Relaxed structures: WMoCuAl5

Biaxial strain was applied to WMoCuAl5 in the (110) plane. Positive strain is tensile. Indices refer to the conventional cell of the ordered crystal (P4/mmm). The atoms and the rest of the lattice relaxed, so that the only stress is the imposed one.

WMoCuAl5 (P4/mmm), -3% biaxial strain in the (110) plane, relaxed in PBE (VASP):
{"group": "Cmmm", "cell": {"a": 5.183, "b": 5.397, "c": 8.043}, "sites": [["Al", "2b", 0, 0.5, 0], ["Al", "8m", 0.25, 0.25, 0.2603], ["Cu", "2d", 0, 0, 0.5], ["Mo", "2a", 0, 0, 0], ["W", "2c", 0, 0.5, 0.5]]}

WMoCuAl5 (P4/mmm), -1.5% biaxial strain in the (110) plane, relaxed in PBE (VASP):
{"group": "Cmmm", "cell": {"a": 5.263, "b": 5.368, "c": 8.167}, "sites": [["Al", "2b", 0, 0.5, 0], ["Al", "8m", 0.25, 0.25, 0.2608], ["Cu", "2d", 0, 0, 0.5], ["Mo", "2a", 0, 0, 0], ["W", "2c", 0, 0.5, 0.5]]}

WMoCuAl5 (P4/mmm), +1.5% biaxial strain in the (110) plane, relaxed in PBE (VASP):
{"group": "Cmmm", "cell": {"a": 5.322, "b": 5.423, "c": 8.416}, "sites": [["Al", "2b", 0, 0.5, 0], ["Al", "8m", 0.25, 0.25, 0.2622], ["Cu", "2d", 0, 0, 0.5], ["Mo", "2a", 0, 0, 0], ["W", "2c", 0, 0.5, 0.5]]}

WMoCuAl5 (P4/mmm), +3% biaxial strain in the (110) plane, relaxed in PBE (VASP):
{"group": "Cmmm", "cell": {"a": 5.303, "b": 5.504, "c": 8.54}, "sites": [["Al", "2b", 0, 0.5, 0], ["Al", "8m", 0.25, 0.25, 0.263], ["Cu", "2d", 0, 0, 0.5], ["Mo", "2a", 0, 0, 0], ["W", "2c", 0, 0.5, 0.5]]}

WMoCuAl5 (P4/mmm), +3% biaxial strain in the (110) plane, other dimensions held, relaxed in PBE (VASP):
{"group": "Cmmm", "cell": {"a": 5.343, "b": 5.504, "c": 8.54}, "sites": [["Al", "2b", 0, 0.5, 0], ["Al", "8m", 0.25, 0.25, 0.2631], ["Cu", "2d", 0, 0, 0.5], ["Mo", "2a", 0, 0, 0], ["W", "2c", 0, 0.5, 0.5]]}
